Relaxed structures: ZrPt2S2Se4

In ZrPt2S2Se4, every Pt atom was replaced by Sn or Hf. Each began in the structure of ZrPt2S2Se4, and the atoms and the lattice relaxed within its symmetry.

ZrPt2S2Se4 (P3m1), relaxed in LDA (VASP):
{"group": "P3m1", "cell": {"a": 3.665, "c": 15.484}, "sites": [["Pt", "1a", 0, 0, 0.3506], ["Pt", "1a", 0, 0, 0.649], ["S", "1b", "1/3", "2/3", 0.0995], ["S", "1b", "1/3", "2/3", 0.4248], ["Se", "1b", "1/3", "2/3", 0.7338], ["Se", "1c", "2/3", "1/3", 0.2669], ["Se", "1c", "2/3", "1/3", 0.5655], ["Se", "1c", "2/3", "1/3", 0.9021], ["Zr", "1a", 0, 0, 0.0076]]}

ZrPt2S2Se4 (P3m1), relaxed in r2SCAN+D3(BJ)+SOC (our DFT code):
{"group": "P3m1", "cell": {"a": 3.686, "c": 16.546}, "sites": [["Pt", "1a", 0, 0, 0.348], ["Pt", "1a", 0, 0, 0.6508], ["S", "1b", "1/3", "2/3", 0.0937], ["S", "1b", "1/3", "2/3", 0.4188], ["Se", "1b", "1/3", "2/3", 0.731], ["Se", "1c", "2/3", "1/3", 0.2691], ["Se", "1c", "2/3", "1/3", 0.5717], ["Se", "1c", "2/3", "1/3", 0.9091], ["Zr", "1a", 0, 0, 0.0078]]}

ZrPt2S2Se4 (P3m1), relaxed in SCAN+rVV10 (VASP):
{"group": "P3m1", "cell": {"a": 3.677, "c": 16.614}, "sites": [["Pt", "1a", 0, 0, 0.3492], ["Pt", "1a", 0, 0, 0.6504], ["S", "1b", "1/3", "2/3", 0.0927], ["S", "1b", "1/3", "2/3", 0.4191], ["Se", "1b", "1/3", "2/3", 0.729], ["Se", "1c", "2/3", "1/3", 0.2718], ["Se", "1c", "2/3", "1/3", 0.5729], ["Se", "1c", "2/3", "1/3", 0.9081], ["Zr", "1a", 0, 0, 0.0068]]}

ZrPt2S2Se4 (P3m1), relaxed in vdW-DF (SIESTA):
{"group": "P3m1", "cell": {"a": 3.772, "c": 18.038}, "sites": [["Pt", "1a", 0, 0, 0.344], ["Pt", "1a", 0, 0, 0.6553], ["S", "1b", "1/3", "2/3", 0.0868], ["S", "1b", "1/3", "2/3", 0.4117], ["Se", "1b", "1/3", "2/3", 0.7333], ["Se", "1c", "2/3", "1/3", 0.2668], ["Se", "1c", "2/3", "1/3", 0.5777], ["Se", "1c", "2/3", "1/3", 0.9161], ["Zr", "1a", 0, 0, 0.0083]]}

ZrSn2S2Se4 (P3m1), relaxed in LDA (VASP):
{"group": "P3m1", "cell": {"a": 3.723, "c": 17.578}, "sites": [["S", "1b", "1/3", "2/3", 0.0839], ["S", "1b", "1/3", "2/3", 0.4192], ["Se", "1b", "1/3", "2/3", 0.7555], ["Se", "1c", "2/3", "1/3", 0.246], ["Se", "1c", "2/3", "1/3", 0.573], ["Se", "1c", "2/3", "1/3", 0.9151], ["Sn", "1a", 0, 0, 0.3367], ["Sn", "1a", 0, 0, 0.6642], ["Zr", "1a", 0, 0, 0.0064]]}

ZrSn2S2Se4 (P3m1), relaxed in SCAN+rVV10 (VASP):
{"group": "P3m1", "cell": {"a": 3.771, "c": 18.38}, "sites": [["S", "1b", "1/3", "2/3", 0.0812], ["S", "1b", "1/3", "2/3", 0.4144], ["Se", "1b", "1/3", "2/3", 0.7509], ["Se", "1c", "2/3", "1/3", 0.2498], ["Se", "1c", "2/3", "1/3", 0.5773], ["Se", "1c", "2/3", "1/3", 0.9195], ["Sn", "1a", 0, 0, 0.3362], ["Sn", "1a", 0, 0, 0.6641], ["Zr", "1a", 0, 0, 0.0067]]}

ZrSn2S2Se4 (P3m1), relaxed in vdW-DF (SIESTA):
{"group": "P3m1", "cell": {"a": 3.897, "c": 19.243}, "sites": [["S", "1b", "1/3", "2/3", 0.0776], ["S", "1b", "1/3", "2/3", 0.4132], ["Se", "1b", "1/3", "2/3", 0.7503], ["Se", "1c", "2/3", "1/3", 0.25], ["Se", "1c", "2/3", "1/3", 0.5781], ["Se", "1c", "2/3", "1/3", 0.9236], ["Sn", "1a", 0, 0, 0.3357], ["Sn", "1a", 0, 0, 0.6641], ["Zr", "1a", 0, 0, 0.0074]]}

ZrHf2S2Se4 (P3m1), relaxed in LDA (VASP):
{"group": "P3m1", "cell": {"a": 3.643, "c": 17.667}, "sites": [["Hf", "1a", 0, 0, 0.3365], ["Hf", "1a", 0, 0, 0.6651], ["S", "1b", "1/3", "2/3", 0.0866], ["S", "1b", "1/3", "2/3", 0.4146], ["Se", "1b", "1/3", "2/3", 0.7547], ["Se", "1c", "2/3", "1/3", 0.2457], ["Se", "1c", "2/3", "1/3", 0.5755], ["Se", "1c", "2/3", "1/3", 0.9143], ["Zr", "1a", 0, 0, 0.007]]}

ZrHf2S2Se4 (P3m1), relaxed in r2SCAN+D3(BJ)+SOC (our DFT code):
{"group": "P3m1", "cell": {"a": 3.72, "c": 18.265}, "sites": [["Hf", "1a", 0, 0, 0.3365], ["Hf", "1a", 0, 0, 0.6646], ["S", "1b", "1/3", "2/3", 0.0833], ["S", "1b", "1/3", "2/3", 0.4114], ["Se", "1b", "1/3", "2/3", 0.7505], ["Se", "1c", "2/3", "1/3", 0.2494], ["Se", "1c", "2/3", "1/3", 0.5787], ["Se", "1c", "2/3", "1/3", 0.9184], ["Zr", "1a", 0, 0, 0.0072]]}

ZrHf2S2Se4 (P3m1), relaxed in SCAN+rVV10 (VASP):
{"group": "P3m1", "cell": {"a": 3.713, "c": 18.333}, "sites": [["Hf", "1a", 0, 0, 0.3369], ["Hf", "1a", 0, 0, 0.6646], ["S", "1b", "1/3", "2/3", 0.0831], ["S", "1b", "1/3", "2/3", 0.4108], ["Se", "1b", "1/3", "2/3", 0.7497], ["Se", "1c", "2/3", "1/3", 0.2503], ["Se", "1c", "2/3", "1/3", 0.5793], ["Se", "1c", "2/3", "1/3", 0.9183], ["Zr", "1a", 0, 0, 0.007]]}

ZrHf2S2Se4 (P3m1), relaxed in vdW-DF (SIESTA):
{"group": "P3m1", "cell": {"a": 3.804, "c": 19.187}, "sites": [["Hf", "1a", 0, 0, 0.3367], ["Hf", "1a", 0, 0, 0.664], ["S", "1b", "1/3", "2/3", 0.0808], ["S", "1b", "1/3", "2/3", 0.4082], ["Se", "1b", "1/3", "2/3", 0.747], ["Se", "1c", "2/3", "1/3", 0.2522], ["Se", "1c", "2/3", "1/3", 0.5809], ["Se", "1c", "2/3", "1/3", 0.922], ["Zr", "1a", 0, 0, 0.0081]]}

ZrHf2S2Se4 (P3m1), held on the lattice of ZrPt2S2Se4, relaxed in r2SCAN+D3(BJ) (our DFT code):
{"group": "P3m1", "cell": {"a": 3.688, "c": 16.505}, "sites": [["Hf", "1a", 0, 0, 0.3368], ["Hf", "1a", 0, 0, 0.6642], ["S", "1b", "1/3", "2/3", 0.0907], ["S", "1b", "1/3", "2/3", 0.4184], ["Se", "1b", "1/3", "2/3", 0.7577], ["Se", "1c", "2/3", "1/3", 0.2421], ["Se", "1c", "2/3", "1/3", 0.5708], ["Se", "1c", "2/3", "1/3", 0.9114], ["Zr", "1a", 0, 0, 0.0078]]}

ZrHf2S2Se4 (P3m1), held on the lattice of ZrPt2S2Se4, relaxed in rVV10 (our DFT code):
{"group": "P3m1", "cell": {"a": 3.756, "c": 16.45}, "sites": [["Hf", "1a", 0, 0, 0.3372], ["Hf", "1a", 0, 0, 0.6641], ["S", "1b", "1/3", "2/3", 0.0911], ["S", "1b", "1/3", "2/3", 0.4187], ["Se", "1b", "1/3", "2/3", 0.7587], ["Se", "1c", "2/3", "1/3", 0.2412], ["Se", "1c", "2/3", "1/3", 0.5696], ["Se", "1c", "2/3", "1/3", 0.9109], ["Zr", "1a", 0, 0, 0.0086]]}

ZrHf2S2Se4 (P3m1), held on the lattice of ZrPt2S2Se4, relaxed in LDA (VASP):
{"group": "P3m1", "cell": {"a": 3.665, "c": 15.483}, "sites": [["Hf", "1a", 0, 0, 0.3373], ["Hf", "1a", 0, 0, 0.664], ["S", "1b", "1/3", "2/3", 0.0942], ["S", "1b", "1/3", "2/3", 0.4214], ["Se", "1b", "1/3", "2/3", 0.7615], ["Se", "1c", "2/3", "1/3", 0.2386], ["Se", "1c", "2/3", "1/3", 0.567], ["Se", "1c", "2/3", "1/3", 0.9075], ["Zr", "1a", 0, 0, 0.0084]]}

ZrHf2S2Se4 (P3m1), held on the lattice of ZrPt2S2Se4, relaxed in SCAN+rVV10 (VASP):
{"group": "P3m1", "cell": {"a": 3.677, "c": 16.62}, "sites": [["Hf", "1a", 0, 0, 0.3372], ["Hf", "1a", 0, 0, 0.664], ["S", "1b", "1/3", "2/3", 0.0906], ["S", "1b", "1/3", "2/3", 0.418], ["Se", "1b", "1/3", "2/3", 0.7568], ["Se", "1c", "2/3", "1/3", 0.2432], ["Se", "1c", "2/3", "1/3", 0.5714], ["Se", "1c", "2/3", "1/3", 0.9113], ["Zr", "1a", 0, 0, 0.0077]]}

ZrHf2S2Se4 (P3m1), held on the lattice of ZrPt2S2Se4, relaxed in HSE06+D3(BJ) (our DFT code):
{"group": "P3m1", "cell": {"a": 3.65, "c": 15.599}, "sites": [["Hf", "1a", 0, 0, 0.3368], ["Hf", "1a", 0, 0, 0.6643], ["S", "1b", "1/3", "2/3", 0.0939], ["S", "1b", "1/3", "2/3", 0.4219], ["Se", "1b", "1/3", "2/3", 0.762], ["Se", "1c", "2/3", "1/3", 0.238], ["Se", "1c", "2/3", "1/3", 0.5668], ["Se", "1c", "2/3", "1/3", 0.9082], ["Zr", "1a", 0, 0, 0.0081]]}

ZrHf2S2Se4 (P3m1), held on the lattice of ZrPt2S2Se4, relaxed in vdW-DF (SIESTA):
{"group": "P3m1", "cell": {"a": 3.772, "c": 18.032}, "sites": [["Hf", "1a", 0, 0, 0.337], ["Hf", "1a", 0, 0, 0.6639], ["S", "1b", "1/3", "2/3", 0.0857], ["S", "1b", "1/3", "2/3", 0.4131], ["Se", "1b", "1/3", "2/3", 0.7521], ["Se", "1c", "2/3", "1/3", 0.2473], ["Se", "1c", "2/3", "1/3", 0.5756], ["Se", "1c", "2/3", "1/3", 0.917], ["Zr", "1a", 0, 0, 0.0084]]}
